Relaxed structures: HfS2

One point defect at a time was put into strained HfS2: S interstitial; Li interstitial. The perfect cell has 27 atoms. Its lattice was held, and the atoms relaxed.

HfS2 (P-3m1), under -1% of biaxial strain in the (0001) plane, relaxed in PBE+D3(BJ) (GPAW):
{"group": "P-3m1", "cell": {"a": 3.569, "c": 5.768}, "sites": [["Hf", "1a", 0, 0, 0], ["S", "2d", "1/3", "2/3", 0.2556]]}

A neutral S interstitial in HfS2 (P-3m1), under -1% of biaxial strain in the (0001) plane, 27-atom cell, relaxed in PBE+D3(BJ) (GPAW):
28
Lattice="5.3535 3.0908 -5.7682 -5.3535 3.0908 -5.7682 0 6.1816 5.7682" pbc="T T T"
Hf -0.1 6.133 -11.341
S -2.969 4.961 -7.562
S 0.077 4.191 -7.281
S 3.591 4.133 -7.167
S -1.692 7.25 -7.193
S 1.793 7.207 -7.165
S 0.014 10.203 -7.193
Hf 0.021 6.184 -5.663
Hf 3.567 6.183 -5.722
Hf 1.793 9.253 -5.663
Hf -3.577 6.293 -5.573
S -1.792 5.069 -4.288
S 1.793 5.116 -4.235
S -0.019 8.253 -4.226
S -3.996 9.363 -1.794
S -1.806 7.11 -1.512
S 1.774 7.218 -1.494
S 0.001 4.097 -1.399
Hf -1.914 9.347 -0.25
Hf -0.039 6.234 -0.033
Hf 3.572 6.18 -0.035
Hf 1.72 9.28 -0.033
S 1.796 5.241 1.447
S 3.497 8.187 1.447
S -0.097 8.298 1.38
S 0.028 2.045 1.538
S -1.75 5.162 1.533
S -3.502 8.29 1.48

A neutral Li interstitial in HfS2 (P-3m1), under -1% of biaxial strain in the (0001) plane, 27-atom cell, relaxed in PBE+D3(BJ) (GPAW):
{"group": "R-3m", "cell": {"a": 10.707, "c": 17.305}, "sites": [["Hf", "3b", 0, 0, 0.5], ["Hf", "6c", 0, 0, 0.1781], ["Hf", "18g", 0, 0.3333, 0.5], ["Li", "3a", 0, 0, 0], ["S", "18h", 0.1053, 0.5527, 0.4114], ["S", "18h", 0.1086, 0.2172, 0.0838], ["S", "18h", 0.1103, 0.5552, 0.0816]]}
